Relaxed structures: Y3ZnAl2

In Y3ZnAl2, one Al atom in 8 was replaced by Si, Ni or Ga. All runs used one cell of 24 atoms, in which the atoms and the lattice relaxed.

Y3ZnAl2 (P4/mmm), relaxed in r2SCAN (VASP):
{"group": "P4/mmm", "cell": {"a": 3.562, "c": 10.929}, "sites": [["Al", "2h", 0.5, 0.5, 0.1715], ["Y", "1a", 0, 0, 0], ["Y", "2g", 0, 0, 0.3398], ["Zn", "1d", 0.5, 0.5, 0.5]]}

Y3ZnAl2 (P4/mmm), relaxed in PBEsol (VASP):
{"group": "P4/mmm", "cell": {"a": 3.521, "c": 10.82}, "sites": [["Al", "2h", 0.5, 0.5, 0.1715], ["Y", "1a", 0, 0, 0], ["Y", "2g", 0, 0, 0.34], ["Zn", "1d", 0.5, 0.5, 0.5]]}

Y3ZnAl2 (P4/mmm), relaxed in BEEF-vdW (VASP):
{"group": "P4/mmm", "cell": {"a": 3.567, "c": 10.938}, "sites": [["Al", "2h", 0.5, 0.5, 0.1704], ["Y", "1a", 0, 0, 0], ["Y", "2g", 0, 0, 0.3374], ["Zn", "1d", 0.5, 0.5, 0.5]]}

Si substituting for Al in Y3ZnAl2 (P4/mmm), 1 in 8, relaxed in r2SCAN (VASP):
{"group": "I4mm", "cell": {"a": 7.117, "c": 21.736}, "sites": [["Al", "2a", 0, 0, 0.1619], ["Al", "2a", 0, 0, 0.6656], ["Al", "2a", 0, 0, 0.8352], ["Al", "4b", 0, 0.5, 0.1647], ["Al", "4b", 0, 0.5, 0.3358], ["Si", "2a", 0, 0, 0.3363], ["Y", "8c", 0.2463, 0.2463, 0.2508], ["Y", "8c", 0.2472, 0.2472, 0.419], ["Y", "8c", 0.2499, 0.2499, 0.0799], ["Zn", "2a", 0, 0, 0.5046], ["Zn", "2a", 0, 0, 0.9979], ["Zn", "4b", 0, 0.5, 0.4993]]}

Si substituting for Al in Y3ZnAl2 (P4/mmm), 1 in 8, relaxed in PBEsol (VASP):
{"group": "I4mm", "cell": {"a": 7.03, "c": 21.537}, "sites": [["Al", "2a", 0, 0, 0.162], ["Al", "2a", 0, 0, 0.6657], ["Al", "2a", 0, 0, 0.8352], ["Al", "4b", 0, 0.5, 0.1647], ["Al", "4b", 0, 0.5, 0.3358], ["Si", "2a", 0, 0, 0.3361], ["Y", "8c", 0.2463, 0.2463, 0.2509], ["Y", "8c", 0.2471, 0.2471, 0.4191], ["Y", "8c", 0.2499, 0.2499, 0.0798], ["Zn", "2a", 0, 0, 0.5042], ["Zn", "2a", 0, 0, 0.998], ["Zn", "4b", 0, 0.5, 0.4993]]}

Si substituting for Al in Y3ZnAl2 (P4/mmm), 1 in 8, relaxed in BEEF-vdW (VASP):
{"group": "I4mm", "cell": {"a": 7.125, "c": 21.765}, "sites": [["Al", "2a", 0, 0, 0.1622], ["Al", "2a", 0, 0, 0.6664], ["Al", "2a", 0, 0, 0.8343], ["Al", "4b", 0, 0.5, 0.1652], ["Al", "4b", 0, 0.5, 0.3352], ["Si", "2a", 0, 0, 0.3359], ["Y", "8c", 0.246, 0.246, 0.2508], ["Y", "8c", 0.2476, 0.2476, 0.418], ["Y", "8c", 0.2497, 0.2497, 0.581], ["Zn", "2a", 0, 0, 0.5036], ["Zn", "2a", 0, 0, 0.9988], ["Zn", "4b", 0, 0.5, 0.4995]]}

Ni substituting for Al in Y3ZnAl2 (P4/mmm), 1 in 8, relaxed in r2SCAN (VASP):
24
Lattice="0 7.1653 0 -7.093 0 0.0174 3.52 3.5826 10.8249" pbc="T T T"
Y -3.595 3.6 0.023
Y -3.595 7.158 0.023
Y 0.006 0.063 0.124
Y 0.006 3.529 0.124
Ni -4.734 1.796 1.779
Al -1.978 1.796 1.857
Al -5.352 5.379 1.898
Al -1.807 5.379 1.908
Y -0.022 3.513 3.637
Y -0.022 7.245 3.637
Y -3.648 3.548 3.673
Y -3.648 7.21 3.673
Zn -1.756 5.379 5.308
Zn -1.804 1.796 5.423
Zn 1.653 5.379 5.38
Zn 1.7 8.961 5.502
Y -3.585 3.621 7.134
Y -3.585 7.137 7.134
Y -0.059 3.591 7.214
Y -0.059 7.167 7.214
Al -1.865 5.379 9.049
Al 1.777 5.379 9.021
Al -1.931 8.961 9.017
Al 1.83 8.961 9.031

Ni substituting for Al in Y3ZnAl2 (P4/mmm), 1 in 8, relaxed in PBEsol (VASP):
24
Lattice="0 7.0698 0 -7.0206 0 0.0176 3.4834 3.5349 10.7162" pbc="T T T"
Y -3.558 3.546 0.024
Y -3.558 7.068 0.024
Y 0.009 0.064 0.127
Y 0.009 3.48 0.127
Ni -4.722 1.772 1.76
Al -1.947 1.772 1.843
Al -5.287 5.307 1.876
Al -1.792 5.307 1.883
Y -3.61 3.501 3.639
Y -0.019 3.468 3.596
Y -3.61 7.114 3.639
Y -0.019 7.146 3.596
Zn -1.727 5.307 5.253
Zn 1.629 5.307 5.33
Zn -1.783 1.772 5.362
Zn 1.681 8.842 5.456
Y -0.061 3.543 7.138
Y -3.548 3.571 7.062
Y -3.548 7.043 7.062
Y -0.061 7.071 7.138
Al 1.759 5.307 8.931
Al -1.907 8.842 8.929
Al 1.807 8.842 8.945
Al -1.848 5.307 8.953

Ni substituting for Al in Y3ZnAl2 (P4/mmm), 1 in 8, relaxed in BEEF-vdW (VASP):
24
Lattice="0 7.1613 0 -7.1143 0 0.0136 3.5363 3.5807 10.848" pbc="T T T"
Y -3.6 3.591 0.023
Y -3.6 7.161 0.023
Y 0.004 0.058 0.107
Y 0.004 3.533 0.107
Ni -4.889 1.795 1.782
Al -1.945 1.795 1.857
Al -5.358 5.376 1.876
Al -1.812 5.376 1.883
Y -0.016 3.526 3.618
Y -0.016 7.226 3.618
Y -3.644 3.557 3.659
Y -3.644 7.195 3.659
Zn -1.76 5.376 5.341
Zn -1.804 1.795 5.428
Zn 1.676 5.376 5.412
Zn 1.716 8.957 5.502
Y -3.588 3.61 7.187
Y -0.051 3.586 7.244
Y -3.588 7.142 7.187
Y -0.051 7.166 7.244
Al 1.774 5.376 9.042
Al -1.901 8.957 9.045
Al -1.85 5.376 9.067
Al 1.818 8.957 9.065

Ga substituting for Al in Y3ZnAl2 (P4/mmm), 1 in 8, relaxed in r2SCAN (VASP):
{"group": "I4mm", "cell": {"a": 7.125, "c": 21.803}, "sites": [["Al", "2a", 0, 0, 0.1636], ["Al", "2a", 0, 0, 0.6648], ["Al", "2a", 0, 0, 0.8357], ["Al", "4b", 0, 0.5, 0.1645], ["Al", "4b", 0, 0.5, 0.3357], ["Ga", "2a", 0, 0, 0.3365], ["Y", "8c", 0.2485, 0.2485, 0.2505], ["Y", "8c", 0.2486, 0.2486, 0.4194], ["Y", "8c", 0.2497, 0.2497, 0.08], ["Zn", "2a", 0, 0, 0.5018], ["Zn", "2a", 0, 0, 0.9986], ["Zn", "4b", 0, 0.5, 0.4995]]}

Ga substituting for Al in Y3ZnAl2 (P4/mmm), 1 in 8, relaxed in PBEsol (VASP):
{"group": "I4mm", "cell": {"a": 7.042, "c": 21.58}, "sites": [["Al", "2a", 0, 0, 0.1636], ["Al", "2a", 0, 0, 0.6649], ["Al", "2a", 0, 0, 0.8357], ["Al", "4b", 0, 0.5, 0.1645], ["Al", "4b", 0, 0.5, 0.3357], ["Ga", "2a", 0, 0, 0.3364], ["Y", "8c", 0.2484, 0.2484, 0.2505], ["Y", "8c", 0.2485, 0.2485, 0.4194], ["Y", "8c", 0.2497, 0.2497, 0.0799], ["Zn", "2a", 0, 0, 0.5017], ["Zn", "2a", 0, 0, 0.9987], ["Zn", "4b", 0, 0.5, 0.4996]]}

Ga substituting for Al in Y3ZnAl2 (P4/mmm), 1 in 8, relaxed in BEEF-vdW (VASP):
{"group": "I4mm", "cell": {"a": 7.139, "c": 21.826}, "sites": [["Al", "2a", 0, 0, 0.164], ["Al", "2a", 0, 0, 0.6654], ["Al", "2a", 0, 0, 0.8349], ["Al", "4b", 0, 0.5, 0.165], ["Al", "4b", 0, 0.5, 0.3352], ["Ga", "2a", 0, 0, 0.3361], ["Y", "8c", 0.2487, 0.2487, 0.2503], ["Y", "8c", 0.2495, 0.2495, 0.4183], ["Y", "8c", 0.2498, 0.2498, 0.5812], ["Zn", "2a", 0, 0, 0.5007], ["Zn", "2a", 0, 0, 0.9998], ["Zn", "4b", 0, 0.5, 0.4998]]}
